Relaxed structures: Sr2Zn6In

In Sr2Zn6In, a fraction x of the Sr atoms was replaced by Ba. Every composition used one cell of 9 atoms with 2 of these sites, and the atoms and the lattice relaxed.

Sr2Zn6In (P-3m1), unstable to distortion according to a learned potential, relaxed in PBEsol (our DFT code):
{"group": "P-3m1", "cell": {"a": 5.929, "c": 6.049}, "sites": [["In", "1a", 0, 0, 0], ["Sr", "2d", "1/3", "2/3", 0.1495], ["Zn", "6i", 0.1834, 0.3669, 0.6439]]}

Sr2Zn6In (P-3m1), unstable to distortion according to a learned potential, relaxed in r2SCAN+SOC (our DFT code):
{"group": "P-3m1", "cell": {"a": 5.985, "c": 6.117}, "sites": [["In", "1a", 0, 0, 0], ["Sr", "2d", "1/3", "2/3", 0.1495], ["Zn", "6i", 0.1837, 0.3675, 0.6423]]}

Sr2Zn6In (P-3m1), unstable to distortion according to a learned potential, relaxed in HSE06 (our DFT code):
{"group": "P-3m1", "cell": {"a": 6.066, "c": 6.202}, "sites": [["In", "1a", 0, 0, 0], ["Sr", "2d", "1/3", "2/3", 0.1501], ["Zn", "6i", 0.1827, 0.3654, 0.6453]]}

Sr2Zn6In (P-3m1), unstable to distortion according to a learned potential, relaxed in LDA (SIESTA):
{"group": "P-3m1", "cell": {"a": 5.762, "c": 6.047}, "sites": [["In", "1a", 0, 0, 0], ["Sr", "2d", "1/3", "2/3", 0.1452], ["Zn", "6i", 0.1821, 0.3641, 0.6432]]}

BaSrZn6In (P3m1), unstable to distortion according to a learned potential, relaxed in PBEsol (our DFT code):
{"group": "P3m1", "cell": {"a": 5.997, "c": 6.148}, "sites": [["Ba", "1b", "1/3", "2/3", 0.1462], ["In", "1a", 0, 0, 0.9925], ["Sr", "1c", "2/3", "1/3", 0.8455], ["Zn", "3d", 0.1834, 0.3669, 0.6448], ["Zn", "3d", 0.362, 0.181, 0.3604]]}

BaSrZn6In (P3m1), unstable to distortion according to a learned potential, relaxed in r2SCAN+SOC (our DFT code):
{"group": "P3m1", "cell": {"a": 6.066, "c": 6.234}, "sites": [["Ba", "1b", "1/3", "2/3", 0.1459], ["In", "1a", 0, 0, 0.9908], ["Sr", "1c", "2/3", "1/3", 0.8452], ["Zn", "3d", 0.1837, 0.3674, 0.643], ["Zn", "3d", 0.3628, 0.1814, 0.363]]}

BaSrZn6In (P3m1), unstable to distortion according to a learned potential, relaxed in HSE06 (our DFT code):
{"group": "P3m1", "cell": {"a": 6.144, "c": 6.311}, "sites": [["Ba", "1b", "1/3", "2/3", 0.1478], ["In", "1a", 0, 0, 0.9907], ["Sr", "1c", "2/3", "1/3", 0.8438], ["Zn", "3d", 0.1828, 0.3657, 0.6469], ["Zn", "3d", 0.3579, 0.179, 0.359]]}

BaSrZn6In (P3m1), unstable to distortion according to a learned potential, relaxed in LDA (SIESTA):
{"group": "P3m1", "cell": {"a": 5.836, "c": 6.123}, "sites": [["Ba", "1b", "1/3", "2/3", 0.1431], ["In", "1a", 0, 0, 0.9914], ["Sr", "1c", "2/3", "1/3", 0.8509], ["Zn", "3d", 0.1829, 0.3657, 0.6437], ["Zn", "3d", 0.3604, 0.1802, 0.3612]]}

Ba2Zn6In (P-3m1), unstable to distortion according to a learned potential, relaxed in PBEsol (our DFT code):
{"group": "P-3m1", "cell": {"a": 6.095, "c": 6.164}, "sites": [["Ba", "2d", "1/3", "2/3", 0.1521], ["In", "1a", 0, 0, 0], ["Zn", "6i", 0.1813, 0.3626, 0.6414]]}

Ba2Zn6In (P-3m1), unstable to distortion according to a learned potential, relaxed in r2SCAN+SOC (our DFT code):
{"group": "P-3m1", "cell": {"a": 6.179, "c": 6.263}, "sites": [["Ba", "2d", "1/3", "2/3", 0.152], ["In", "1a", 0, 0, 0], ["Zn", "6i", 0.1815, 0.363, 0.6389]]}

Ba2Zn6In (P-3m1), unstable to distortion according to a learned potential, relaxed in HSE06 (our DFT code):
{"group": "P-3m1", "cell": {"a": 6.264, "c": 6.32}, "sites": [["Ba", "2d", "1/3", "2/3", 0.1571], ["In", "1a", 0, 0, 0], ["Zn", "6i", 0.1798, 0.3596, 0.6441]]}

Ba2Zn6In (P-3m1), unstable to distortion according to a learned potential, relaxed in LDA (SIESTA):
{"group": "P-3m1", "cell": {"a": 5.932, "c": 6.138}, "sites": [["Ba", "2d", "1/3", "2/3", 0.1474], ["In", "1a", 0, 0, 0], ["Zn", "6i", 0.1811, 0.3623, 0.6399]]}
